Relaxed structures: Ba2Ag

The outermost plane of Ag on both faces of a (100) film of Ba2Ag was replaced by Cu, Zn or Cd. The film has 18 atoms in its cell. They relaxed, at the in-plane lattice that an earlier step gave it.

A (100) film of Ba2Ag, about 12 Å thick, relaxed in PBEsol:
18
Lattice="14.7134 0 0 0 4.0474 0 0 0 23.1357" pbc="T T F"
Ba 1.966 2.024 6.503
Ba 12.748 2.024 6.503
Ag 7.357 2.024 6.882
Ag 0 0 8.322
Ba 5.416 0 8.624
Ba 9.298 0 8.624
Ba 1.86 2.024 10.484
Ba 12.853 2.024 10.484
Ag 7.357 2.024 10.585
Ag 0 0 12.551
Ba 5.497 0 12.652
Ba 9.217 0 12.652
Ba 1.941 2.024 14.512
Ba 12.772 2.024 14.512
Ag 7.357 2.024 14.814
Ag 0 0 16.253
Ba 5.391 0 16.633
Ba 9.322 0 16.633

A (100) film of Ba2Ag, about 12 Å thick, relaxed in r2SCAN:
18
Lattice="14.7134 0 0 0 4.0474 0 0 0 23.1357" pbc="T T F"
Ba 1.996 2.024 6.281
Ba 12.717 2.024 6.281
Ag 7.357 2.024 6.627
Ag 0 0 8.145
Ba 5.459 0 8.567
Ba 9.254 0 8.567
Ba 1.867 2.024 10.373
Ba 12.847 2.024 10.373
Ag 7.357 2.024 10.658
Ag 0 0 12.478
Ba 5.49 0 12.762
Ba 9.223 0 12.762
Ba 1.898 2.024 14.568
Ba 12.816 2.024 14.568
Ag 7.357 2.024 14.99
Ag 0 0 16.509
Ba 5.361 0 16.854
Ba 9.353 0 16.854

A (100) film of Ba2Ag, about 12 Å thick, with Cu for the outermost Ag, relaxed in PBEsol:
18
Lattice="14.7134 0 0 0 4.0474 0 0 0 23.128" pbc="T T F"
Ba 1.93 2.024 6.502
Ba 12.783 2.024 6.502
Cu 7.357 2.024 7.68
Ag 0 0 8.331
Ba 5.301 0 8.653
Ba 9.413 0 8.653
Ag 7.357 2.024 10.447
Ba 1.834 2.024 10.509
Ba 12.879 2.024 10.509
Ba 5.522 0 12.619
Ba 9.191 0 12.619
Ag 0 0 12.681
Ba 2.056 2.024 14.475
Ba 12.657 2.024 14.475
Ag 7.357 2.024 14.797
Cu 0 0 15.448
Ba 5.426 0 16.626
Ba 9.287 0 16.626

A (100) film of Ba2Ag, about 12 Å thick, with Cu for the outermost Ag, relaxed in r2SCAN:
18
Lattice="14.7134 0 0 0 4.0474 0 0 0 23.128" pbc="T T F"
Ba 1.984 2.024 6.269
Ba 12.729 2.024 6.269
Cu 7.357 2.024 7.063
Ag 0 0 8.135
Ba 5.437 0 8.583
Ba 9.276 0 8.583
Ba 1.859 2.024 10.375
Ba 12.855 2.024 10.375
Ag 7.357 2.024 10.618
Ag 0 0 12.51
Ba 5.498 0 12.753
Ba 9.215 0 12.753
Ba 1.92 2.024 14.545
Ba 12.794 2.024 14.545
Ag 7.357 2.024 14.993
Cu 0 0 16.065
Ba 5.372 0 16.859
Ba 9.341 0 16.859

A (100) film of Ba2Ag, about 12 Å thick, with Zn for the outermost Ag, relaxed in PBEsol:
18
Lattice="14.7134 0 0 0 4.0474 0 0 0 23.128" pbc="T T F"
Ba 1.999 2.024 6.496
Ba 12.714 2.024 6.496
Zn 7.357 2.024 6.794
Ag 0 0 8.296
Ba 5.43 0 8.63
Ba 9.284 0 8.63
Ba 1.858 2.024 10.476
Ba 12.855 2.024 10.476
Ag 7.357 2.024 10.55
Ag 0 0 12.578
Ba 5.498 0 12.652
Ba 9.215 0 12.652
Ba 1.927 2.024 14.498
Ba 12.786 2.024 14.498
Ag 7.357 2.024 14.832
Zn 0 0 16.334
Ba 5.358 0 16.632
Ba 9.356 0 16.632

A (100) film of Ba2Ag, about 12 Å thick, with Zn for the outermost Ag, relaxed in r2SCAN:
18
Lattice="14.7134 0 0 0 4.0474 0 0 0 23.128" pbc="T T F"
Ba 2.029 2.024 6.267
Ba 12.685 2.024 6.267
Zn 7.357 2.024 6.611
Ag 0 0 8.114
Ba 5.454 0 8.581
Ba 9.259 0 8.581
Ba 1.86 2.024 10.37
Ba 12.854 2.024 10.37
Ag 7.357 2.024 10.606
Ag 0 0 12.522
Ba 5.497 0 12.758
Ba 9.216 0 12.758
Ba 1.903 2.024 14.547
Ba 12.811 2.024 14.547
Ag 7.357 2.024 15.014
Zn 0 0 16.517
Ba 5.328 0 16.861
Ba 9.385 0 16.861

A (100) film of Ba2Ag, about 12 Å thick, with Cd for the outermost Ag, relaxed in PBEsol:
18
Lattice="14.7134 0 0 0 4.0474 0 0 0 23.128" pbc="T T F"
Ba 2.008 2.024 6.486
Cd 7.357 2.024 6.509
Ba 12.706 2.024 6.486
Ag 0 0 8.287
Ba 5.426 0 8.636
Ba 9.288 0 8.636
Ba 1.856 2.024 10.467
Ba 12.858 2.024 10.467
Ag 7.357 2.024 10.567
Ag 0 0 12.561
Ba 5.501 0 12.661
Ba 9.212 0 12.661
Ba 1.931 2.024 14.492
Ba 12.782 2.024 14.492
Ag 7.357 2.024 14.841
Cd 0 0 16.619
Ba 5.349 0 16.642
Ba 9.364 0 16.642

A (100) film of Ba2Ag, about 12 Å thick, with Cd for the outermost Ag, relaxed in r2SCAN:
18
Lattice="14.7134 0 0 0 4.0474 0 0 0 23.128" pbc="T T F"
Ba 2.036 2.024 6.262
Cd 7.357 2.024 6.348
Ba 12.677 2.024 6.262
Ag 0 0 8.109
Ba 5.444 0 8.59
Ba 9.27 0 8.59
Ba 1.857 2.024 10.367
Ba 12.857 2.024 10.367
Ag 7.357 2.024 10.61
Ag 0 0 12.518
Ba 5.5 0 12.761
Ba 9.213 0 12.761
Ba 1.913 2.024 14.538
Ba 12.801 2.024 14.538
Ag 7.357 2.024 15.019
Cd 0 0 16.78
Ba 5.321 0 16.866
Ba 9.393 0 16.866
